Relaxed structures: GeSi5N8

In GeSi5N8, one Si atom in 10 (6-fold site) was replaced by Ga, Sn or Sb. All runs used one cell of 28 atoms, in which the atoms and the lattice relaxed.

Ga substituting for Si (6-fold site) in GeSi5N8 (R-3m), 1 in 10, relaxed in PBE (VASP):
{"group": "C2/m", "cell": {"a": 9.67, "b": 5.614, "c": 9.751, "beta": 109.45}, "sites": [["Ga", "2c", 0, 0, 0.5], ["Ge", "4i", 0.2491, 0.5, 0.2492], ["N", "4i", 0.1285, 0.5, 0.8859], ["N", "4i", 0.1335, 0.5, 0.3838], ["N", "4i", 0.1343, 0, 0.8837], ["N", "4i", 0.1358, 0, 0.3793], ["N", "8j", 0.1248, 0.2615, 0.1142], ["N", "8j", 0.1344, 0.2489, 0.6228], ["Si", "2b", 0, 0.5, 0], ["Si", "4e", 0.25, 0.25, 0], ["Si", "4f", 0.25, 0.25, 0.5], ["Si", "4i", 0.0631, 0, 0.1832], ["Si", "4i", 0.0647, 0.5, 0.6881]]}

Sn substituting for Si (6-fold site) in GeSi5N8 (R-3m), 1 in 10, relaxed in PBE (VASP):
{"group": "C2/m", "cell": {"a": 9.825, "b": 5.64, "c": 9.79, "beta": 109.35}, "sites": [["Ge", "4i", 0.243, 0.5, 0.2462], ["N", "4i", 0.1294, 0.5, 0.8869], ["N", "4i", 0.1312, 0.5, 0.3835], ["N", "4i", 0.1355, 0, 0.8836], ["N", "4i", 0.1374, 0, 0.378], ["N", "8j", 0.1233, 0.2615, 0.1132], ["N", "8j", 0.1401, 0.2523, 0.6272], ["Si", "2b", 0, 0.5, 0], ["Si", "4e", 0.25, 0.25, 0], ["Si", "4f", 0.25, 0.25, 0.5], ["Si", "4i", 0.0619, 0, 0.1823], ["Si", "4i", 0.0678, 0.5, 0.6904], ["Sn", "2c", 0, 0, 0.5]]}

Sb substituting for Si (6-fold site) in GeSi5N8 (R-3m), 1 in 10, relaxed in PBE (VASP):
{"group": "C2/m", "cell": {"a": 9.842, "b": 5.658, "c": 9.803, "beta": 109.26}, "sites": [["Ge", "4i", 0.2412, 0.5, 0.2447], ["N", "4i", 0.1292, 0.5, 0.8866], ["N", "4i", 0.1319, 0.5, 0.384], ["N", "4i", 0.1356, 0, 0.884], ["N", "4i", 0.1374, 0, 0.3783], ["N", "8j", 0.1231, 0.2608, 0.113], ["N", "8j", 0.1383, 0.253, 0.6255], ["Sb", "2c", 0, 0, 0.5], ["Si", "2b", 0, 0.5, 0], ["Si", "4e", 0.25, 0.25, 0], ["Si", "4f", 0.25, 0.25, 0.5], ["Si", "4i", 0.0605, 0, 0.1784], ["Si", "4i", 0.0666, 0.5, 0.6904]]}
